Monoclinic Al6TeSe5 from first principles

Al6TeSe5 was derived from GaTe (Fm-3m) by replacing Ga by Al, then replacing 83.3% of the Te by Se in an ordered pattern.

Method
Our DFT code relaxed the cell in r2SCAN, with our DFT code's soft PAW datasets, plane waves to 500 eV, Gaussian smearing of 0.1 eV. A copy was also relaxed with the hybrid HISS (our DFT code), PBEsol (our DFT code) and the machine-learned potential SevenNet-l3i5.

Computing times, on virtual CPUs of a shared AMD EPYC server
Method | k-points | One run
r2SCAN (our DFT code) | 7×8×8 | 2.6 min on 2 CPUs
PBEsol (our DFT code) | 7×8×8 | 2.8 min on 1 CPU
r2SCAN+rVV10 (VASP) | 7×8×8 | not given
HISS (our DFT code) | 7×8×8 | 2.1 min on 16 CPUs
SevenNet-l3i5 | n/a | under 1 s on 1 CPU
One run is the wall time to compute the 12-atom cell from scratch, at fixed geometry with those k-points, plus any analysis of its bands, orbitals and charges, which differs between methods.

HISS tends to make a metal's bands too wide and its moments too large, so a GGA is often nearer to measurement. HISS is a doubly range-separated hybrid on PBE, with exact exchange only at middle range. The density of states is a broadened average over interpolated bands, and can be 20% or more from the value at the Fermi level itself.

Structure
The crystal is monoclinic (C2/m). Its primitive cell in fractional coordinates:
a, b, c = 6.744, 6.779, 6.779 Å; α, β, γ = 120.03°, 99.77°, 99.77°
Al 0.9984 0.0128 0.0128
Al 0.9948 0.3208 0.6654
Al 0.9948 0.6654 0.3208
Al 0.5052 0.1792 0.8346
Al 0.5016 0.4872 0.4872
Al 0.5052 0.8346 0.1792
Se 0.75 0.25 0.25
Se 0.75 0.576 0.924
Se 0.75 0.924 0.576
Se 0.25 0.4185 0.0815
Se 0.25 0.0815 0.4185
Te 0.25 0.75 0.75

Stability
At 0 K, r2SCAN finds a vibration that is very soft or unstable, though PBEsol finds no imaginary vibration at the zone centre. Its r2SCAN energy of mixing from AlTe and AlSe in the Fm-3m structure is +9 meV/atom.

Properties
Property | r2SCAN | HISS | PBEsol | SevenNet-l3i5
Formation energy (eV/atom) | −0.391 | n/a | −0.403 | −0.343
Volume per atom (Å³) | 21.04 | 20.71 | 20.51 | 20.95
Bulk modulus (GPa) | n/a | n/a | n/a | 61
Density of states within 0.4 eV of E_F (states/eV per atom) | 0.36 | 0.30 | 0.40 | n/a

It has no band gap in r2SCAN, and the states at the Fermi level are mainly Al s and Se p. It has none in HISS either.